Magnetic moments of GdNi4Pb2 (I4/mcm)

The starting structure is that of CaNi4Sn2 (I4/mcm), with Ca replaced by Gd, and Sn replaced by Pb.

Method
VASP relaxed the atoms and the lattice in PBE+U, with PBE PAW potentials (Ni_pv, Gd, Pb_d), a 520 eV cutoff, Gaussian smearing of 0.1 eV, U = 6 eV on Gd f and 5×5×5 k-points along the computed cell's own vectors. The spins are collinear and spin–orbit coupling is left out, so no moment has an orbital part. An atom's moment is the part within a sphere round it, so the atoms' moments needn't add up to the cell's. In a test, a search of spin orders like the one below ended with antiparallel spins for three in four known antiferromagnets, and with parallel ones for seven in eight ferromagnets.

Computing times, on virtual CPUs of a shared Intel Xeon server
Method | k-points | Work | Runs | Total CPU time
PBE+U (VASP) | 5×5×5 | 1 cell of 14 atoms, relaxed | 5 | 7.5 h
A total includes any relaxation, mostly from another method's geometry, and further runs for band edges, spin states, other properties or references, whose cells and meshes can differ.

The PBE+U formation energy is against the pure elements, each relaxed by the same method, and has no fitted corrections. In a test on known compounds, such values lay typically 0.05 eV per atom from measured enthalpies, and over 0.18 in one case of ten. It doesn't show whether the crystal is stable against other compounds.

Structure
The crystal is tetragonal, I4/mcm (No. 140), with a = 7.677 Å, c = 8.305 Å. These and the sites are of the conventional cell, and the computed one has 14 atoms.

Element | Site | Position | Spin moment in PBE+U (μB)
Ni | 16l | 0.3632, 0.1368, 0.1691 | −0.02
Gd | 4a | 0, 0, 1/4 | 6.94
Pb | 8h | 0.1629, 0.3371, 0 | −0.01

Results
Net spin moment of the 14-atom cell: PBE+U gives 14.42 μB
Formation energy: PBE+U gives −0.096 eV/atom
Volume: PBE+U gives 17.48 Å³ per atom

In PBE+U the state given has parallel spins, and no gap or one of under 0.1 eV. Its spins started with sizes of 1.5 μB on Ni and 7 μB on Gd. The crystal was first relaxed from a start with the spin of Gd opposed to those of the 3d metals, and two other patterns of signs were then tried at that geometry. The first state is the one given. The nearest other had antiparallel spins that cancel, and lay 10 meV per atom of Gd above it. So small a difference leaves the true order open. The relaxation kept the symmetry of the atoms and their starting spins. Any distortions of under 0.02 Å were then averaged out.